Relaxed structures: TlSe

In TlSe, one Se atom in 16 was replaced by S or As. All runs used one cell of 32 atoms, in which the atoms and the lattice relaxed.

S substituting for Se in TlSe (I4/mcm), 1 in 16, relaxed in LDA (VASP):
{"group": "Imm2", "cell": {"a": 11.038, "b": 13.759, "c": 11.068}, "sites": [["S", "2a", 0, 0, 0.6759], ["Se", "2a", 0, 0, 0.3152], ["Se", "2b", 0, 0.5, 0.3138], ["Se", "2b", 0, 0.5, 0.6849], ["Se", "4c", 0.1861, 0, 0.0002], ["Se", "4c", 0.1864, 0.5, 0.9995], ["Se", "4d", 0, 0.2501, 0.8144], ["Se", "4d", 0, 0.2505, 0.1867], ["Se", "8e", 0.1855, 0.2491, 0.5005], ["Tl", "4d", 0, 0.1238, 0.5022], ["Tl", "4d", 0, 0.1252, 0.0007], ["Tl", "4d", 0, 0.3748, 0.4992], ["Tl", "4d", 0, 0.375, 0.0009], ["Tl", "8e", 0.2466, 0.1236, 0.7497], ["Tl", "8e", 0.2498, 0.1252, 0.2505]]}

As substituting for Se in TlSe (I4/mcm), 1 in 16, relaxed in LDA (VASP):
{"group": "Imm2", "cell": {"a": 10.942, "b": 13.77, "c": 11.02}, "sites": [["As", "2a", 0, 0, 0.7026], ["Se", "2a", 0, 0, 0.316], ["Se", "2b", 0, 0.5, 0.3104], ["Se", "2b", 0, 0.5, 0.6841], ["Se", "4c", 0.1878, 0.5, 0.9977], ["Se", "4c", 0.1879, 0, 0.0017], ["Se", "4d", 0, 0.247, 0.8115], ["Se", "4d", 0, 0.2539, 0.1859], ["Se", "8e", 0.1881, 0.2516, 0.4963], ["Tl", "4d", 0, 0.1215, 0.5135], ["Tl", "4d", 0, 0.1251, 0.0028], ["Tl", "4d", 0, 0.3744, 0.4983], ["Tl", "4d", 0, 0.375, 0.995], ["Tl", "8e", 0.2449, 0.1253, 0.2498], ["Tl", "8e", 0.2474, 0.1237, 0.7474]]}
